Relaxed structures: AuCu

In AuCu, every Au atom was replaced by Ni or Ir. Each began in the structure of AuCu, and the atoms and the lattice relaxed within its symmetry.

NiCu (P4/mmm), held on the lattice of AuCu, spin-polarized, relaxed in PBEsol (Quantum ESPRESSO):
{"group": "P4/mmm", "cell": {"a": 2.838, "c": 3.518}, "sites": [["Cu", "1d", 0.5, 0.5, 0.5], ["Ni", "1a", 0, 0, 0]]}

NiCu (P4/mmm), held on the lattice of AuCu, spin-polarized, relaxed in PBE (VASP):
{"group": "P4/mmm", "cell": {"a": 2.898, "c": 3.572}, "sites": [["Cu", "1d", 0.5, 0.5, 0.5], ["Ni", "1a", 0, 0, 0]]}
